Relaxed structures: NaMgLaWO6

In NaMgLaWO6, one Na atom in 4 was replaced by Li or Pb. All runs used one cell of 40 atoms, in which the atoms and the lattice relaxed.

NaMgLaWO6 (C2/m), relaxed in r2SCAN:
{"group": "C2/m", "cell": {"a": 7.768, "b": 7.858, "c": 7.873, "beta": 90.12}, "sites": [["La", "4h", 0, 0.2469, 0.5], ["Mg", "4i", 0.248, 0.5, 0.2452], ["Na", "4g", 0, 0.248, 0], ["O", "4i", 0.0098, 0.5, 0.6917], ["O", "4i", 0.0101, 0, 0.2062], ["O", "4i", 0.1969, 0, 0.4941], ["O", "4i", 0.1973, 0.5, 0.9909], ["O", "8j", 0.2483, 0.2594, 0.7329], ["W", "4i", 0.2486, 0, 0.2332]]}

NaMgLaWO6 (C2/m), relaxed in PBEsol:
{"group": "C2/m", "cell": {"a": 7.75, "b": 7.849, "c": 7.85, "beta": 90.12}, "sites": [["La", "4h", 0, 0.2465, 0.5], ["Mg", "4i", 0.2477, 0.5, 0.2457], ["Na", "4g", 0, 0.2476, 0], ["O", "4i", 0.0092, 0, 0.2059], ["O", "4i", 0.0097, 0.5, 0.6888], ["O", "4i", 0.194, 0, 0.4944], ["O", "4i", 0.1968, 0.5, 0.99], ["O", "8j", 0.2486, 0.259, 0.7297], ["W", "4i", 0.2482, 0, 0.2357]]}

NaMgLaWO6 (C2/m), relaxed in r2SCAN+rVV10:
{"group": "C2/m", "cell": {"a": 7.739, "b": 7.839, "c": 7.843, "beta": 90.11}, "sites": [["La", "4h", 0, 0.247, 0.5], ["Mg", "4i", 0.248, 0.5, 0.2452], ["Na", "4g", 0, 0.248, 0], ["O", "4i", 0.0093, 0.5, 0.6917], ["O", "4i", 0.0096, 0, 0.2055], ["O", "4i", 0.196, 0.5, 0.9919], ["O", "4i", 0.1974, 0, 0.4941], ["O", "8j", 0.2482, 0.259, 0.7334], ["W", "4i", 0.2489, 0, 0.2326]]}

Li substituting for Na in NaMgLaWO6 (C2/m), 1 in 4, relaxed in r2SCAN:
{"group": "C2", "cell": {"a": 17.553, "b": 7.836, "c": 7.765, "beta": 116.18}, "sites": [["La", "4c", 0.2488, 0.244, 0.7474], ["La", "4c", 0.2496, 0.7416, 0.7476], ["Li", "2b", 0, 0.8199, 0.5], ["Mg", "4c", 0.122, 0.9978, 0.3724], ["Mg", "4c", 0.1223, 0.4991, 0.8739], ["Na", "2a", 0, 0.2548, 0], ["Na", "2a", 0, 0.7512, 0], ["Na", "2b", 0, 0.2538, 0.5], ["O", "4c", 0.0042, 0.4957, 0.2013], ["O", "4c", 0.0047, 0.9835, 0.6976], ["O", "4c", 0.1013, 0.0184, 0.0904], ["O", "4c", 0.105, 0.5188, 0.5946], ["O", "4c", 0.1311, 0.2384, 0.8624], ["O", "4c", 0.1314, 0.2584, 0.3955], ["O", "4c", 0.1342, 0.7395, 0.3644], ["O", "4c", 0.135, 0.7577, 0.902], ["O", "4c", 0.1523, 0.9844, 0.6612], ["O", "4c", 0.1542, 0.4858, 0.1644], ["O", "4c", 0.2461, 0.0003, 0.0473], ["O", "4c", 0.2477, 0.4993, 0.5495], ["W", "4c", 0.1156, 0.5003, 0.3683], ["W", "4c", 0.1171, 0.997, 0.8703]]}

Li substituting for Na in NaMgLaWO6 (C2/m), 1 in 4, relaxed in PBEsol:
{"group": "C2", "cell": {"a": 17.509, "b": 7.812, "c": 7.737, "beta": 116.16}, "sites": [["La", "4c", 0.2492, 0.2421, 0.7485], ["La", "4c", 0.2497, 0.7395, 0.7484], ["Li", "2b", 0, 0.7996, 0.5], ["Mg", "4c", 0.122, 0.9977, 0.3727], ["Mg", "4c", 0.1222, 0.4992, 0.8736], ["Na", "2a", 0, 0.2575, 0], ["Na", "2a", 0, 0.752, 0], ["Na", "2b", 0, 0.2515, 0.5], ["O", "4c", 0.0044, 0.4963, 0.2015], ["O", "4c", 0.005, 0.9775, 0.6968], ["O", "4c", 0.1019, 0.0261, 0.0909], ["O", "4c", 0.1038, 0.5322, 0.594], ["O", "4c", 0.1308, 0.2392, 0.8555], ["O", "4c", 0.1311, 0.259, 0.4032], ["O", "4c", 0.1355, 0.7409, 0.3596], ["O", "4c", 0.1361, 0.7575, 0.9081], ["O", "4c", 0.1541, 0.9816, 0.6628], ["O", "4c", 0.1547, 0.4819, 0.165], ["O", "4c", 0.2465, 0.0008, 0.0489], ["O", "4c", 0.2473, 0.4999, 0.5512], ["W", "4c", 0.1165, 0.5013, 0.3698], ["W", "4c", 0.1176, 0.9968, 0.8698]]}

Li substituting for Na in NaMgLaWO6 (C2/m), 1 in 4, relaxed in r2SCAN+rVV10:
{"group": "C2", "cell": {"a": 17.498, "b": 7.799, "c": 7.725, "beta": 116.1}, "sites": [["La", "4c", 0.2492, 0.2419, 0.7486], ["La", "4c", 0.2499, 0.7402, 0.7487], ["Li", "2b", 0, 0.7922, 0.5], ["Mg", "4c", 0.1217, 0.9979, 0.3724], ["Mg", "4c", 0.122, 0.4994, 0.8731], ["Na", "2a", 0, 0.2584, 0], ["Na", "2a", 0, 0.7527, 0], ["Na", "2b", 0, 0.2503, 0.5], ["O", "4c", 0.0035, 0.4979, 0.1995], ["O", "4c", 0.0042, 0.9766, 0.6953], ["O", "4c", 0.1017, 0.0262, 0.0906], ["O", "4c", 0.1031, 0.533, 0.5931], ["O", "4c", 0.1288, 0.2393, 0.8529], ["O", "4c", 0.129, 0.2594, 0.4017], ["O", "4c", 0.1341, 0.7412, 0.3573], ["O", "4c", 0.1348, 0.7577, 0.9072], ["O", "4c", 0.1529, 0.9814, 0.6615], ["O", "4c", 0.1531, 0.4813, 0.1631], ["O", "4c", 0.2464, 0.0011, 0.0459], ["O", "4c", 0.247, 0.5001, 0.548], ["W", "4c", 0.1149, 0.5017, 0.3676], ["W", "4c", 0.1161, 0.9967, 0.8676]]}

Pb substituting for Na in NaMgLaWO6 (C2/m), 1 in 4, spin-polarized, relaxed in r2SCAN:
{"group": "C2", "cell": {"a": 17.558, "b": 7.918, "c": 7.823, "beta": 116.41}, "sites": [["La", "4c", 0.2478, 0.7499, 0.7463], ["La", "4c", 0.2486, 0.2572, 0.7467], ["Mg", "4c", 0.1228, 0.0013, 0.3743], ["Mg", "4c", 0.1236, 0.4991, 0.8763], ["Na", "2a", 0, 0.2428, 0], ["Na", "2a", 0, 0.7508, 0], ["Na", "2b", 0, 0.2507, 0.5], ["O", "4c", 0.0051, 0.5024, 0.2056], ["O", "4c", 0.0054, 0.0093, 0.7085], ["O", "4c", 0.1041, 0.4873, 0.5954], ["O", "4c", 0.1045, 0.9885, 0.096], ["O", "4c", 0.1319, 0.7605, 0.8703], ["O", "4c", 0.1326, 0.7424, 0.394], ["O", "4c", 0.1356, 0.2418, 0.8963], ["O", "4c", 0.1358, 0.2565, 0.3734], ["O", "4c", 0.1532, 0.0085, 0.6646], ["O", "4c", 0.1554, 0.5081, 0.1622], ["O", "4c", 0.2466, 0.4995, 0.5472], ["O", "4c", 0.247, 0.999, 0.0511], ["Pb", "2b", 0, 0.7325, 0.5], ["W", "4c", 0.1189, 0.0038, 0.8744], ["W", "4c", 0.1191, 0.4966, 0.3641]]}

Pb substituting for Na in NaMgLaWO6 (C2/m), 1 in 4, spin-polarized, relaxed in PBEsol:
{"group": "C2", "cell": {"a": 17.517, "b": 7.898, "c": 7.79, "beta": 116.37}, "sites": [["La", "4c", 0.2483, 0.7512, 0.7476], ["La", "4c", 0.2484, 0.2586, 0.7472], ["Mg", "4c", 0.1228, 0.0012, 0.3745], ["Mg", "4c", 0.1231, 0.4999, 0.8757], ["Na", "2a", 0, 0.2432, 0], ["Na", "2a", 0, 0.751, 0], ["Na", "2b", 0, 0.2486, 0.5], ["O", "4c", 0.0055, 0.503, 0.2052], ["O", "4c", 0.0056, 0.0063, 0.7065], ["O", "4c", 0.1043, 0.4824, 0.5955], ["O", "4c", 0.1046, 0.9846, 0.0969], ["O", "4c", 0.1331, 0.7594, 0.8672], ["O", "4c", 0.1333, 0.7418, 0.3988], ["O", "4c", 0.1362, 0.243, 0.8995], ["O", "4c", 0.1364, 0.2569, 0.3715], ["O", "4c", 0.1547, 0.0107, 0.6652], ["O", "4c", 0.1563, 0.5109, 0.1644], ["O", "4c", 0.247, 0.4994, 0.5504], ["O", "4c", 0.2475, 0.9994, 0.0528], ["Pb", "2b", 0, 0.739, 0.5], ["W", "4c", 0.1199, 0.497, 0.3669], ["W", "4c", 0.1204, 0.0034, 0.876]]}

Pb substituting for Na in NaMgLaWO6 (C2/m), 1 in 4, spin-polarized, relaxed in r2SCAN+rVV10:
{"group": "C2", "cell": {"a": 17.494, "b": 7.897, "c": 7.794, "beta": 116.42}, "sites": [["La", "4c", 0.2477, 0.75, 0.7461], ["La", "4c", 0.2486, 0.2568, 0.7466], ["Mg", "4c", 0.1228, 0.0013, 0.3743], ["Mg", "4c", 0.1235, 0.4992, 0.876], ["Na", "2a", 0, 0.2434, 0], ["Na", "2a", 0, 0.7505, 0], ["Na", "2b", 0, 0.2508, 0.5], ["O", "4c", 0.0046, 0.5019, 0.2039], ["O", "4c", 0.0049, 0.0097, 0.7068], ["O", "4c", 0.1041, 0.9886, 0.0961], ["O", "4c", 0.1041, 0.487, 0.5957], ["O", "4c", 0.1316, 0.7602, 0.8705], ["O", "4c", 0.1322, 0.7426, 0.3931], ["O", "4c", 0.1354, 0.2423, 0.8959], ["O", "4c", 0.1356, 0.256, 0.3732], ["O", "4c", 0.153, 0.0081, 0.664], ["O", "4c", 0.1555, 0.5078, 0.1617], ["O", "4c", 0.2467, 0.4996, 0.5466], ["O", "4c", 0.247, 0.9993, 0.0506], ["Pb", "2b", 0, 0.7346, 0.5], ["W", "4c", 0.1187, 0.004, 0.8743], ["W", "4c", 0.1188, 0.4964, 0.3636]]}
